Relaxed structures: SrMgZnGa2

The amount of Al in SrMgZnGa2 was varied, by putting it in place of one Ga atom in cells of 25 and 10 atoms. In each cell the atoms and the lattice relaxed.

SrMgZnGa2 (I-4m2), relaxed in PBEsol (our DFT code):
{"group": "I-4m2", "cell": {"a": 4.369, "c": 11.207}, "sites": [["Ga", "4e", 0, 0, 0.388], ["Mg", "2c", 0, 0.5, 0.25], ["Sr", "2a", 0, 0, 0], ["Zn", "2d", 0, 0.5, 0.75]]}

SrMgZnGa2 (I-4m2), relaxed in PBEsol+D3(BJ) (GPAW):
{"group": "I-4m2", "cell": {"a": 4.299, "c": 11.135}, "sites": [["Ga", "4e", 0, 0, 0.3881], ["Mg", "2c", 0, 0.5, 0.25], ["Sr", "2a", 0, 0, 0], ["Zn", "2d", 0, 0.5, 0.75]]}

SrMgZnGa2 (I-4m2), relaxed in HSE06 (our DFT code):
{"group": "I-4m2", "cell": {"a": 4.444, "c": 11.36}, "sites": [["Ga", "4e", 0, 0, 0.3883], ["Mg", "2c", 0, 0.5, 0.25], ["Sr", "2a", 0, 0, 0], ["Zn", "2d", 0, 0.5, 0.75]]}

Al substituting for Ga in SrMgZnGa2 (I-4m2), 10% Al, relaxed in r2SCAN (our DFT code):
25
Lattice="-2.2088 6.6146 -5.654 6.6247 2.2043 5.654 2.2088 -6.6146 -5.654" pbc="T T T"
Mg 2.152 0.006 -8.504
Zn 0 2.205 -8.483
Sr 2.198 -2.215 -5.659
Sr 2.196 2.215 -5.641
Ga 4.419 -4.4 -4.396
Ga 0.001 0.002 -4.384
Ga 4.417 0 -4.386
Ga -0.002 4.408 -4.384
Ga 4.414 4.4 -4.396
Mg 4.413 -2.201 -2.826
Zn 2.219 -0.001 -2.827
Zn 6.614 0 -2.827
Mg 0 2.205 -2.823
Mg 4.42 2.2 -2.826
Zn 2.212 4.41 -2.828
Ga 2.215 -2.205 -1.251
Ga 6.622 -2.212 -1.266
Ga 2.211 2.212 -1.266
Ga 6.618 2.204 -1.251
Al 2.208 6.614 -1.279
Sr 0.011 0.01 -0.005
Sr 4.417 0 0.017
Sr 4.428 4.399 0.013
Mg 6.681 -0.007 2.804
Zn 4.412 2.204 2.826

Al substituting for Ga in SrMgZnGa2 (I-4m2), 10% Al, relaxed in PBEsol (our DFT code):
25
Lattice="-2.1882 6.5562 -5.6267 6.563 2.1848 5.6267 2.1882 -6.5562 -5.6267" pbc="T T T"
Mg 2.133 0.007 -8.464
Zn 0 2.185 -8.441
Sr 2.178 -2.194 -5.632
Sr 2.177 2.194 -5.614
Ga 4.378 -4.361 -4.378
Ga 0.001 0.002 -4.365
Ga 4.375 0 -4.365
Ga -0.002 4.368 -4.365
Ga 4.373 4.36 -4.378
Mg 4.371 -2.183 -2.812
Zn 2.197 0 -2.812
Zn 6.553 0 -2.812
Mg 0 2.185 -2.809
Mg 4.38 2.182 -2.812
Zn 2.192 4.368 -2.818
Ga 6.56 -2.192 -1.257
Ga 2.191 2.192 -1.257
Al 2.187 6.556 -1.269
Ga 2.194 -2.185 -1.24
Ga 6.557 2.185 -1.24
Sr 0.01 0.009 -0.005
Sr 4.375 0 0.015
Sr 4.386 4.361 0.013
Mg 6.618 -0.008 2.79
Zn 4.371 2.188 2.809

Al substituting for Ga in SrMgZnGa2 (I-4m2), 10% Al, relaxed in HSE06 (our DFT code):
25
Lattice="-2.2241 6.6659 -5.7058 6.6711 2.2216 5.7058 2.2241 -6.6659 -5.7058" pbc="T T T"
Mg 2.178 0.004 -8.579
Zn 0 2.222 -8.56
Sr 2.215 -2.229 -5.71
Sr 2.215 2.23 -5.695
Ga 4.45 -4.437 -4.442
Ga 0.001 0.002 -4.433
Ga 4.447 0 -4.432
Ga -0.001 4.442 -4.433
Ga 4.445 4.436 -4.442
Mg 4.445 -2.219 -2.853
Zn 2.233 -0.001 -2.854
Zn 6.662 0 -2.854
Mg 4.45 2.219 -2.853
Zn 2.227 4.443 -2.855
Mg 0 2.222 -2.85
Ga 2.228 -2.223 -1.257
Ga 6.67 -2.228 -1.269
Ga 2.225 2.228 -1.269
Ga 6.667 2.222 -1.257
Al 2.223 6.666 -1.278
Sr 0.009 0.007 -0.004
Sr 4.447 0 0.012
Sr 4.456 4.435 0.01
Mg 6.717 -0.005 2.833
Zn 4.444 2.223 2.851

Al substituting for Ga in SrMgZnGa2 (I-4m2), 25% Al, relaxed in r2SCAN (our DFT code):
10
Lattice="4.4427 4.4255 0 4.4263 -4.409 0 -2.2214 -2.2127 -5.668" pbc="T T T"
Sr 2.221 2.213 -5.629
Ga 0 0 -4.411
Ga 4.434 0.008 -4.381
Mg 0.065 -2.193 -2.854
Mg 4.362 -2.216 -2.854
Zn 2.215 -4.411 -2.837
Zn 2.211 0.002 -2.837
Al 2.221 2.213 -1.298
Ga 2.213 -2.204 -1.236
Sr 4.434 0.008 -0.003

Al substituting for Ga in SrMgZnGa2 (I-4m2), 25% Al, relaxed in PBEsol (our DFT code):
10
Lattice="4.4001 4.3879 0 4.3812 -4.3689 0 -2.2001 -2.1939 -5.6433" pbc="T T T"
Sr 2.2 2.194 -5.607
Ga 0 0 -4.393
Ga 4.391 0.009 -4.363
Zn 2.192 -4.368 -2.827
Mg 0.063 -2.174 -2.841
Mg 4.318 -2.195 -2.841
Zn 2.189 -0.001 -2.827
Al 2.2 2.194 -1.289
Ga 2.191 -2.184 -1.225
Sr 4.391 0.009 -0.004

Al substituting for Ga in SrMgZnGa2 (I-4m2), 25% Al, relaxed in PBEsol+D3(BJ) (GPAW):
10
Lattice="4.327 4.3132 0 4.3155 -4.3016 0 -2.1635 -2.1566 -5.6037" pbc="T T T"
Sr 2.163 2.157 -5.57
Ga 0 0 -4.362
Ga 4.321 0.006 -4.334
Zn 2.16 -4.302 -2.806
Mg 4.259 -2.161 -2.818
Mg 0.057 -2.141 -2.818
Zn 2.155 0.001 -2.806
Al 2.163 2.157 -1.281
Ga 2.158 -2.151 -1.221
Sr 4.321 0.006 -0.001

Al substituting for Ga in SrMgZnGa2 (I-4m2), 25% Al, relaxed in HSE06 (our DFT code):
10
Lattice="4.4712 4.462 0 4.4488 -4.4395 0 -2.2356 -2.231 -5.7181" pbc="T T T"
Sr 2.236 2.231 -5.69
Ga 0 0 -4.452
Ga 4.46 0.011 -4.431
Zn 2.225 -4.442 -2.863
Mg 0.049 -2.214 -2.877
Mg 4.399 -2.226 -2.877
Zn 2.224 0.003 -2.863
Al 2.236 2.231 -1.292
Ga 2.224 -2.22 -1.244
Sr 4.46 0.011 -0.001
